Relaxed structures: PtBr2I2

In PtBr2I2, one Br atom in 10 was replaced by S, Se or Te. All runs used one cell of 25 atoms, in which the atoms and the lattice relaxed.

PtBr2I2 (C2/m), relaxed in r2SCAN+D3(BJ):
{"group": "C2/m", "cell": {"a": 8.309, "b": 9.108, "c": 3.973, "beta": 90.05}, "sites": [["Br", "4i", 0.1997, 0.5, 0.9992], ["I", "4h", 0, 0.1978, 0.5], ["Pt", "2a", 0, 0, 0]]}

PtBr2I2 (C2/m), relaxed in rVV10:
{"group": "C2/m", "cell": {"a": 8.371, "b": 9.01, "c": 4.055, "beta": 90.11}, "sites": [["Br", "4i", 0.1959, 0.5, 0.9979], ["I", "4h", 0, 0.2043, 0.5], ["Pt", "2a", 0, 0, 0]]}

PtBr2I2 (C2/m), relaxed in r2SCAN+rVV10:
{"group": "C2/m", "cell": {"a": 8.297, "b": 9.072, "c": 3.969, "beta": 90.05}, "sites": [["Br", "4i", 0.1994, 0.5, 0.9991], ["I", "4h", 0, 0.1987, 0.5], ["Pt", "2a", 0, 0, 0]]}

PtBr2I2 (C2/m), relaxed in HSE06+D3(BJ):
{"group": "C2/m", "cell": {"a": 8.17, "b": 8.875, "c": 3.934, "beta": 90.08}, "sites": [["Br", "4i", 0.1977, 0.5, 0.9994], ["I", "4h", 0, 0.2005, 0.5], ["Pt", "2a", 0, 0, 0]]}

S substituting for Br in PtBr2I2 (C2/m), 1 in 10, spin-polarized, relaxed in r2SCAN+D3(BJ):
25
Lattice="0 9.0878 0 -8.2847 0 3.9591 4.146 -4.5439 7.9255" pbc="T T T"
I -0.002 1.81 1.979
I -4.139 2.731 1.989
I -4.139 6.356 1.989
I -0.002 7.278 1.979
Pt -8.228 0 3.96
S -5.924 0 3.981
Br -2.504 0 3.979
Pt -0.009 0 3.959
Br -6.642 4.544 3.957
Pt -4.149 4.544 3.958
Br -1.653 4.544 3.962
Br 1.651 4.544 3.976
I 0.027 -1.804 5.942
I 0.027 1.804 5.942
I -4.152 2.737 5.935
I -4.152 6.351 5.935
Br -5.798 0 7.856
Br -2.483 0 7.928
Pt 0.009 0 7.928
Br 2.5 0 7.926
Pt -4.137 4.544 7.925
Br -1.648 4.544 7.947
Br 1.642 4.544 7.908
I -4.096 -2.734 9.904
I -4.096 2.734 9.904

S substituting for Br in PtBr2I2 (C2/m), 1 in 10, spin-polarized, relaxed in rVV10:
25
Lattice="0 8.9686 0 -8.3404 0 4.041 4.1744 -4.4843 8.0907" pbc="T T T"
I 0.019 1.849 2.028
I -4.18 2.625 2.034
I -4.18 6.344 2.034
I 0.019 7.12 2.028
Pt -8.231 0 4.042
Pt -0.008 0 4.05
Br -6.741 4.484 4.04
Pt -4.193 4.484 4.035
Br -1.645 4.484 4.026
S -5.904 0 4.052
Br -2.556 0 4.053
Br 1.621 4.484 4.078
I -4.19 2.634 6.045
I -4.19 6.335 6.045
I 0.023 -1.845 6.073
I 0.023 1.845 6.073
Br -5.803 0 8.06
Br -2.552 0 8.078
Pt -0.009 0 8.098
Br 2.532 0 8.102
Pt -4.171 4.484 8.081
Br -1.63 4.484 8.083
Br 1.663 4.484 8.087
I -4.112 -2.635 10.103
I -4.112 2.635 10.103

S substituting for Br in PtBr2I2 (C2/m), 1 in 10, spin-polarized, relaxed in r2SCAN+rVV10:
25
Lattice="0 9.0554 0 -8.2734 0 3.9556 4.1383 -4.5277 7.9143" pbc="T T T"
I -0.005 1.811 1.977
I -4.132 2.714 1.987
I -4.132 6.341 1.987
I -0.005 7.244 1.977
Pt -8.215 0 3.957
S -5.911 0 3.98
Br -2.504 0 3.976
Pt -0.01 0 3.954
Br -6.637 4.528 3.951
Pt -4.144 4.528 3.954
Br -1.649 4.528 3.959
Br 1.643 4.528 3.971
I 0.029 -1.805 5.934
I 0.029 1.805 5.934
I -4.15 2.72 5.927
I -4.15 6.336 5.927
Br -5.788 0 7.846
Br -2.483 0 7.917
Pt 0.009 0 7.918
Br 2.499 0 7.917
Pt -4.134 4.528 7.915
Br -1.646 4.528 7.936
Br 1.636 4.528 7.894
I -4.091 -2.717 9.892
I -4.091 2.717 9.892

S substituting for Br in PtBr2I2 (C2/m), 1 in 10, spin-polarized, relaxed in HSE06+D3(BJ):
25
Lattice="0 8.853 0 -8.1449 0 3.9258 4.0705 -4.4265 7.8474" pbc="T T T"
I -0.01 1.786 1.96
I -4.048 2.637 1.971
I -4.048 6.216 1.971
I -0.01 7.067 1.96
Pt -8.098 0 3.928
Br -2.492 0 3.939
Pt -0.018 0 3.921
Br -6.547 4.426 3.912
Pt -4.078 4.426 3.922
Br -1.608 4.426 3.934
Br 1.6 4.426 3.941
S -5.8 0 3.955
I 0.02 -1.78 5.887
I 0.02 1.78 5.887
I -4.091 2.643 5.88
I -4.091 6.21 5.88
Br -5.693 0 7.796
Br 2.472 0 7.844
Pt -4.073 4.426 7.85
Br 1.587 4.426 7.827
Br -2.464 0 7.851
Pt 0.006 0 7.852
Br -1.609 4.427 7.863
I -4.018 -2.643 9.811
I -4.018 2.643 9.811

Se substituting for Br in PtBr2I2 (C2/m), 1 in 10, spin-polarized, relaxed in r2SCAN+D3(BJ):
25
Lattice="0 9.106 0 -8.3067 0 3.9645 4.149 -4.553 7.9202" pbc="T T T"
I -0.027 1.811 1.976
I -4.155 2.74 1.991
I -4.155 6.366 1.991
I -0.027 7.295 1.976
Br -6.667 4.553 3.947
Pt -8.276 0 3.966
Se -5.829 0 3.986
Br -2.485 0 3.997
Pt 0.005 0 3.956
Pt -4.174 4.553 3.96
Br -1.678 4.553 3.977
Br 1.639 4.553 3.973
I 0.057 -1.807 5.936
I 0.057 1.807 5.936
I -4.192 2.748 5.937
I -4.192 6.358 5.937
Br -5.804 0 7.834
Br -2.476 0 7.911
Pt 0.018 0 7.924
Br 2.508 0 7.941
Pt -4.168 4.553 7.93
Br 1.611 4.553 7.903
Br -1.68 4.553 7.953
I -4.128 -2.74 9.912
I -4.128 2.74 9.912

Se substituting for Br in PtBr2I2 (C2/m), 1 in 10, spin-polarized, relaxed in rVV10:
25
Lattice="0 8.9785 0 -8.376 0 4.0443 4.1846 -4.4892 8.0816" pbc="T T T"
I 0.013 1.848 2.022
I 0.013 7.131 2.022
Pt -8.286 0 4.046
Pt 0.028 0 4.047
Br -6.788 4.489 4.029
Pt -4.241 4.489 4.033
Br -1.692 4.489 4.035
Se -5.795 0 4.054
Br -2.512 0 4.072
Br 1.607 4.489 4.077
I -4.252 2.639 6.041
I -4.252 6.34 6.041
I 0.071 -1.849 6.064
I 0.071 1.849 6.064
Br -5.8 0 8.037
Br -2.548 0 8.045
Pt -0.006 0 8.089
Br 2.533 0 8.13
Pt -4.215 4.489 8.083
Br -1.676 4.489 8.069
Br 1.638 4.489 8.083
I -4.147 -2.638 10.109
I -0.051 -1.862 10.117
I -0.051 1.862 10.117
I -4.147 2.638 10.109

Se substituting for Br in PtBr2I2 (C2/m), 1 in 10, spin-polarized, relaxed in r2SCAN+rVV10:
25
Lattice="0 9.0736 0 -8.2958 0 3.9584 4.1451 -4.5368 7.9112" pbc="T T T"
I -0.021 1.811 1.974
I -4.156 2.723 1.988
I -4.156 6.35 1.988
I -0.021 7.262 1.974
Br -6.663 4.537 3.945
Pt -8.261 0 3.96
Se -5.815 0 3.976
Br -2.48 0 3.99
Pt 0.009 0 3.952
Pt -4.171 4.537 3.954
Br -1.675 4.537 3.968
Br 1.636 4.537 3.968
I 0.057 -1.808 5.929
I 0.057 1.808 5.929
I -4.185 2.731 5.928
I -4.185 6.343 5.928
Br -5.791 0 7.828
Br -2.477 0 7.899
Pt 0.016 0 7.914
Br 2.505 0 7.933
Pt -4.162 4.537 7.92
Br -1.674 4.537 7.942
Br 1.612 4.537 7.897
I -4.123 -2.723 9.899
I -4.123 2.723 9.899

Se substituting for Br in PtBr2I2 (C2/m), 1 in 10, spin-polarized, relaxed in HSE06+D3(BJ):
25
Lattice="0 8.8708 0 -8.1679 0 3.9249 4.0798 -4.4354 7.8412" pbc="T T T"
I -0.011 1.785 1.957
I -4.084 2.645 1.97
I -4.084 6.226 1.97
I -0.011 7.085 1.957
Pt -8.141 0 3.925
Se -5.701 0 3.94
Pt 0.011 0 3.919
Br -6.581 4.435 3.899
Pt -4.112 4.435 3.919
Br -1.642 4.435 3.942
Br 1.587 4.435 3.934
Br -2.457 0 3.952
I 0.06 -1.784 5.88
I 0.06 1.784 5.88
I -4.135 2.654 5.878
I -4.135 6.217 5.878
Br -5.684 0 7.778
Br -2.452 0 7.825
Pt 0.018 0 7.845
Pt -4.105 4.435 7.849
Br 1.565 4.435 7.831
Br 2.483 0 7.867
Br -1.642 4.435 7.862
I -4.055 -2.649 9.811
I -4.055 2.649 9.811

Te substituting for Br in PtBr2I2 (C2/m), 1 in 10, spin-polarized, relaxed in r2SCAN+D3(BJ):
25
Lattice="0 9.1378 0 -8.3598 0 3.971 4.167 -4.5689 7.916" pbc="T T T"
I -0.014 1.813 1.974
I -0.014 7.325 1.974
Te -5.711 0 3.946
Br -6.731 4.569 3.945
Pt -8.352 0 3.972
Br -2.429 0 4.017
Pt 0.054 0 3.958
Pt -4.238 4.569 3.961
Br -1.74 4.569 3.985
Br 1.629 4.569 3.967
I 0.105 -1.816 5.927
I 0.105 1.816 5.927
I -4.255 2.764 5.938
I -4.255 6.374 5.938
Br -5.805 0 7.83
Br -2.473 0 7.871
Pt 0.022 0 7.916
Pt -4.228 4.569 7.94
Br 1.576 4.569 7.925
Br 2.51 0 7.98
Br -1.741 4.569 7.969
I -4.201 -2.748 9.927
I -0.06 -1.811 9.909
I -0.06 1.811 9.909
I -4.201 2.748 9.927

Te substituting for Br in PtBr2I2 (C2/m), 1 in 10, spin-polarized, relaxed in rVV10:
25
Lattice="0 8.9753 0 -8.4458 0 4.0725 4.1952 -4.4877 8.0874" pbc="T T T"
I -0.003 1.843 2.027
I -0.003 7.132 2.027
Te -5.699 0 4.031
Br -6.859 4.488 4.005
Pt -4.313 4.488 4.043
Pt -8.39 0 4.075
Br -2.445 0 4.135
Pt 0.085 0 4.065
Br -1.765 4.488 4.081
Br 1.567 4.488 4.086
I 0.143 -1.857 6.073
I 0.143 1.857 6.073
I -4.368 2.637 6.055
I -4.368 6.339 6.055
Br -2.535 0 8.013
Br -5.809 0 8.069
Pt 0.003 0 8.093
Pt -4.32 4.488 8.119
Br -1.786 4.488 8.066
Br 1.568 4.488 8.114
Br 2.539 0 8.205
I -0.088 -1.864 10.131
I -0.088 1.864 10.131
I -4.233 -2.631 10.153
I -4.233 2.631 10.153

Te substituting for Br in PtBr2I2 (C2/m), 1 in 10, spin-polarized, relaxed in r2SCAN+rVV10:
25
Lattice="0 9.1057 0 -8.3503 0 3.9663 4.1628 -4.5528 7.9077" pbc="T T T"
I -0.016 1.813 1.972
I -0.016 7.293 1.972
Te -5.706 0 3.94
Br -6.724 4.553 3.941
Pt -8.344 0 3.967
Br -2.427 0 4.014
Pt 0.055 0 3.955
Pt -4.232 4.553 3.957
Br -1.734 4.553 3.981
Br 1.624 4.553 3.961
I 0.107 -1.817 5.921
I 0.107 1.817 5.921
I -4.249 2.748 5.932
I -4.249 6.358 5.932
Br -5.796 0 7.823
Br -2.471 0 7.863
Pt 0.024 0 7.907
Pt -4.224 4.553 7.931
Br 1.571 4.553 7.917
Br 2.511 0 7.971
Br -1.738 4.553 7.959
I -4.198 -2.731 9.916
I -0.058 -1.812 9.898
I -0.058 1.812 9.898
I -4.198 2.731 9.916

Te substituting for Br in PtBr2I2 (C2/m), 1 in 10, spin-polarized, relaxed in HSE06+D3(BJ):
25
Lattice="0 8.8945 0 -8.2173 0 3.9317 4.0978 -4.4473 7.8417" pbc="T T T"
I -0.003 1.787 1.957
I -0.003 7.108 1.957
Pt -8.214 0 3.933
Te -5.586 0 3.911
Pt 0.061 0 3.922
Br -6.641 4.447 3.901
Pt -4.175 4.447 3.921
Br -1.703 4.447 3.947
Br 1.585 4.447 3.932
Br -2.399 0 3.973
I 0.106 -1.792 5.873
I 0.106 1.792 5.873
I -4.195 2.669 5.883
I -4.195 6.225 5.883
Br -5.683 0 7.774
Br -2.449 0 7.789
Pt 0.022 0 7.841
Br 2.483 0 7.91
Pt -4.154 4.447 7.861
Br -1.693 4.447 7.877
Br 1.532 4.447 7.853
I -4.114 -2.653 9.83
I -0.064 -1.787 9.811
I -0.064 1.787 9.811
I -4.114 2.653 9.83
